Relaxed structures: In3AlP2Sb2

One point defect at a time was put into In3AlP2Sb2: Al-on-In antisite (site 2 of 2); P-on-Sb antisite (next to 2 Al and 2 In); P-on-Sb antisite (next to 4 In). The perfect cell has 32 atoms. Its lattice was held, and the atoms relaxed.

In3AlP2Sb2 (Amm2), relaxed in HSE06:
{"group": "Amm2", "cell": {"a": 4.337, "b": 8.608, "c": 12.268}, "sites": [["Al", "2a", 0, 0, 0.4873], ["In", "2a", 0, 0, 0.9873], ["In", "4e", 0.5, 0.2493, 0.763], ["P", "4d", 0, 0.2392, 0.3797], ["Sb", "2b", 0.5, 0, 0.1244], ["Sb", "2b", 0.5, 0, 0.6158]]}

In3AlP2Sb2 (Amm2), relaxed in PBEsol:
{"group": "Amm2", "cell": {"a": 4.325, "b": 8.582, "c": 12.208}, "sites": [["Al", "2a", 0, 0, 0.4868], ["In", "2a", 0, 0, 0.9873], ["In", "4e", 0.5, 0.2486, 0.7633], ["P", "4d", 0, 0.2395, 0.3796], ["Sb", "2b", 0.5, 0, 0.1247], ["Sb", "2b", 0.5, 0, 0.6153]]}

A neutral Al-on-In antisite (site 2 of 2) in In3AlP2Sb2 (Amm2), 32-atom cell, relaxed in HSE06:
32
Lattice="8.6731 0 0 -4.3365 -8.6077 0 0 0 -12.2681" pbc="T T T"
Sb 6.505 -4.281 -10.851
Sb 2.168 -4.413 -10.762
Sb 2.168 -8.5 -10.655
Sb 2.168 -0.028 -10.746
In -2.168 -6.452 -9.068
Al 2.168 -6.457 -9.014
In 2.168 -2.189 -9.041
In 6.505 -2.13 -9.046
P 0.099 -6.547 -7.694
P 4.238 -6.547 -7.694
P -0.001 -2.058 -7.613
P 4.337 -2.058 -7.613
Al 0.023 -8.593 -6.317
Al 4.313 -8.593 -6.317
In 0.024 -4.319 -6.315
In 4.312 -4.319 -6.315
Sb -2.168 -8.584 -4.751
Sb 6.505 -0.008 -4.704
Sb -2.168 -4.325 -4.646
Sb 2.168 -4.29 -4.594
In -2.168 -6.461 -2.909
In 2.168 -6.461 -2.906
In 6.505 -2.176 -2.911
In 2.168 -2.114 -2.906
P 0.001 -6.362 -1.47
P 4.336 -6.362 -1.47
P 0 -2.244 -1.455
P 4.337 -2.244 -1.455
In 0.027 -8.598 -0.127
In 4.309 -8.598 -0.127
Al 0.02 -4.315 -0.131
Al 4.316 -4.315 -0.131

A neutral Al-on-In antisite (site 2 of 2) in In3AlP2Sb2 (Amm2), 32-atom cell, relaxed in PBEsol:
32
Lattice="8.6502 0 0 -4.3251 -8.582 0 0 0 -12.2083" pbc="T T T"
Sb 6.488 -4.269 -10.803
Sb 2.163 -4.404 -10.714
Sb 2.163 -0.031 -10.692
Sb 2.163 -8.473 -10.599
In -2.163 -6.43 -9.02
Al 2.163 -6.432 -8.961
In 2.163 -2.19 -8.994
In 6.488 -2.129 -9
P 0.095 -6.523 -7.657
P 4.23 -6.523 -7.657
P -0.001 -2.053 -7.576
P 4.326 -2.053 -7.576
Al 0.023 -8.564 -6.29
Al 4.303 -8.564 -6.29
In 0.025 -4.305 -6.285
In 4.3 -4.305 -6.285
Sb -2.163 -8.56 -4.732
Sb 6.488 -0.011 -4.684
Sb -2.163 -4.316 -4.622
Sb 2.163 -4.278 -4.567
In -2.163 -6.449 -2.889
In 2.163 -6.449 -2.888
In 6.488 -2.17 -2.893
In 2.163 -2.102 -2.887
P 0.001 -6.344 -1.463
P 4.324 -6.344 -1.463
P -0.001 -2.232 -1.449
P 4.326 -2.232 -1.449
In 0.029 -8.572 -0.128
In 4.296 -8.572 -0.128
Al 0.021 -4.299 -0.136
Al 4.304 -4.299 -0.136

A neutral Al-on-In antisite (site 2 of 2) in In3AlP2Sb2 (Amm2), 32-atom cell, relaxed in r2SCAN:
32
Lattice="8.6925 0 0 -4.3462 -8.6129 0 0 0 -12.2806" pbc="T T T"
Sb 6.519 -4.284 -10.865
Sb 2.173 -4.419 -10.774
Sb 2.173 -0.029 -10.758
Sb 2.173 -8.505 -10.666
In -2.173 -6.455 -9.075
In 6.519 -2.133 -9.054
Al 2.173 -6.462 -9.022
In 2.173 -2.192 -9.049
P 0.103 -6.553 -7.703
P 4.244 -6.553 -7.703
P -0.001 -2.055 -7.619
P 4.347 -2.055 -7.619
Al 0.024 -8.597 -6.324
Al 4.323 -8.597 -6.324
In 0.025 -4.321 -6.322
In 4.321 -4.321 -6.322
Sb -2.173 -8.588 -4.76
Sb -2.173 -4.329 -4.653
Sb 6.519 -0.008 -4.711
Sb 2.173 -4.292 -4.599
In -2.173 -6.466 -2.91
In 2.173 -6.466 -2.907
In 6.519 -2.177 -2.912
In 2.173 -2.113 -2.908
P 0.001 -6.362 -1.47
P 4.345 -6.362 -1.47
P 0 -2.248 -1.455
P 4.346 -2.248 -1.455
In 0.028 -8.603 -0.128
In 4.318 -8.603 -0.128
Al 0.021 -4.317 -0.131
Al 4.325 -4.317 -0.131

A neutral P-on-Sb antisite (next to 2 Al and 2 In) in In3AlP2Sb2 (Amm2), 32-atom cell, relaxed in HSE06:
{"group": "Cmm2", "cell": {"a": 8.673, "b": 17.215, "c": 12.268}, "sites": [["Al", "4c", 0.25, 0.25, 0.0154], ["Al", "4d", 0.2331, 0.5, 0.5027], ["In", "4c", 0.25, 0.25, 0.5128], ["In", "4d", 0.2495, 0.5, 0.0132], ["In", "4e", 0, 0.1229, 0.7322], ["In", "4e", 0, 0.1246, 0.2361], ["In", "4e", 0, 0.3739, 0.7376], ["In", "4e", 0, 0.3826, 0.2489], ["P", "2b", 0, 0.5, 0.3859], ["P", "8f", 0.2459, 0.3709, 0.124], ["P", "8f", 0.2462, 0.382, 0.6165], ["Sb", "2a", 0, 0, 0.3841], ["Sb", "2a", 0, 0, 0.8756], ["Sb", "2b", 0, 0.5, 0.8754], ["Sb", "4e", 0, 0.2474, 0.884], ["Sb", "4e", 0, 0.2509, 0.3756]]}

A neutral P-on-Sb antisite (next to 2 Al and 2 In) in In3AlP2Sb2 (Amm2), 32-atom cell, relaxed in PBEsol:
{"group": "Cmm2", "cell": {"a": 8.65, "b": 17.164, "c": 12.208}, "sites": [["Al", "4c", 0.25, 0.25, 0.016], ["Al", "4d", 0.2323, 0.5, 0.5027], ["In", "4c", 0.25, 0.25, 0.5133], ["In", "4d", 0.2493, 0.5, 0.0137], ["In", "4e", 0, 0.123, 0.7314], ["In", "4e", 0, 0.1241, 0.2356], ["In", "4e", 0, 0.3733, 0.7375], ["In", "4e", 0, 0.3832, 0.2489], ["P", "2b", 0, 0.5, 0.386], ["P", "8f", 0.2455, 0.371, 0.1242], ["P", "8f", 0.2459, 0.3819, 0.6165], ["Sb", "2a", 0, 0, 0.3849], ["Sb", "2a", 0, 0, 0.8753], ["Sb", "2b", 0, 0.5, 0.8749], ["Sb", "4e", 0, 0.247, 0.8842], ["Sb", "4e", 0, 0.2507, 0.375]]}

A neutral P-on-Sb antisite (next to 2 Al and 2 In) in In3AlP2Sb2 (Amm2), 32-atom cell, relaxed in r2SCAN:
{"group": "Cmm2", "cell": {"a": 8.692, "b": 17.226, "c": 12.281}, "sites": [["Al", "4c", 0.25, 0.25, 0.0155], ["Al", "4d", 0.2328, 0.5, 0.5026], ["In", "4c", 0.25, 0.25, 0.5129], ["In", "4d", 0.2494, 0.5, 0.0133], ["In", "4e", 0, 0.1229, 0.7319], ["In", "4e", 0, 0.1245, 0.2359], ["In", "4e", 0, 0.3738, 0.7376], ["In", "4e", 0, 0.3828, 0.2489], ["P", "2b", 0, 0.5, 0.3864], ["P", "8f", 0.2459, 0.3707, 0.1239], ["P", "8f", 0.2461, 0.3822, 0.6164], ["Sb", "2a", 0, 0, 0.3844], ["Sb", "2a", 0, 0, 0.8757], ["Sb", "2b", 0, 0.5, 0.8754], ["Sb", "4e", 0, 0.2473, 0.8842], ["Sb", "4e", 0, 0.2509, 0.3756]]}

A neutral P-on-Sb antisite (next to 4 In) in In3AlP2Sb2 (Amm2), 32-atom cell, relaxed in HSE06:
{"group": "Cmm2", "cell": {"a": 8.673, "b": 17.215, "c": 12.268}, "sites": [["Al", "4c", 0.25, 0.25, 0.0128], ["Al", "4d", 0.2498, 0.5, 0.5137], ["In", "4c", 0.25, 0.25, 0.5151], ["In", "4d", 0.235, 0.5, 0.0022], ["In", "4e", 0, 0.1224, 0.2326], ["In", "4e", 0, 0.1258, 0.7367], ["In", "4e", 0, 0.3746, 0.2382], ["In", "4e", 0, 0.3826, 0.7475], ["P", "2b", 0, 0.5, 0.8757], ["P", "8f", 0.2466, 0.3815, 0.6236], ["P", "8f", 0.2468, 0.3711, 0.117], ["Sb", "2a", 0, 0, 0.3843], ["Sb", "2a", 0, 0, 0.876], ["Sb", "2b", 0, 0.5, 0.3847], ["Sb", "4e", 0, 0.2473, 0.3753], ["Sb", "4e", 0, 0.2516, 0.8842]]}

A neutral P-on-Sb antisite (next to 4 In) in In3AlP2Sb2 (Amm2), 32-atom cell, relaxed in PBEsol:
{"group": "Cmm2", "cell": {"a": 8.65, "b": 17.164, "c": 12.208}, "sites": [["Al", "4c", 0.25, 0.25, 0.0132], ["Al", "4d", 0.2498, 0.5, 0.5141], ["In", "4c", 0.25, 0.25, 0.5153], ["In", "4d", 0.2345, 0.5, 0.0022], ["In", "4e", 0, 0.1219, 0.2318], ["In", "4e", 0, 0.126, 0.7363], ["In", "4e", 0, 0.3746, 0.2383], ["In", "4e", 0, 0.3825, 0.7475], ["P", "2b", 0, 0.5, 0.8754], ["P", "8f", 0.2463, 0.3814, 0.6238], ["P", "8f", 0.2465, 0.3714, 0.117], ["Sb", "2a", 0, 0, 0.3847], ["Sb", "2a", 0, 0, 0.876], ["Sb", "2b", 0, 0.5, 0.3851], ["Sb", "4e", 0, 0.2468, 0.375], ["Sb", "4e", 0, 0.2515, 0.8845]]}

A neutral P-on-Sb antisite (next to 4 In) in In3AlP2Sb2 (Amm2), 32-atom cell, relaxed in r2SCAN:
{"group": "Cmm2", "cell": {"a": 8.692, "b": 17.226, "c": 12.281}, "sites": [["Al", "4c", 0.25, 0.25, 0.0127], ["Al", "4d", 0.2498, 0.5, 0.5138], ["In", "4c", 0.25, 0.25, 0.5152], ["In", "4d", 0.2349, 0.5, 0.0022], ["In", "4e", 0, 0.1222, 0.2324], ["In", "4e", 0, 0.1258, 0.7365], ["In", "4e", 0, 0.3746, 0.2382], ["In", "4e", 0, 0.3826, 0.7475], ["P", "2b", 0, 0.5, 0.8757], ["P", "8f", 0.2465, 0.3818, 0.6236], ["P", "8f", 0.2466, 0.3709, 0.1169], ["Sb", "2a", 0, 0, 0.3846], ["Sb", "2a", 0, 0, 0.8761], ["Sb", "2b", 0, 0.5, 0.3849], ["Sb", "4e", 0, 0.2472, 0.3754], ["Sb", "4e", 0, 0.2516, 0.8844]]}
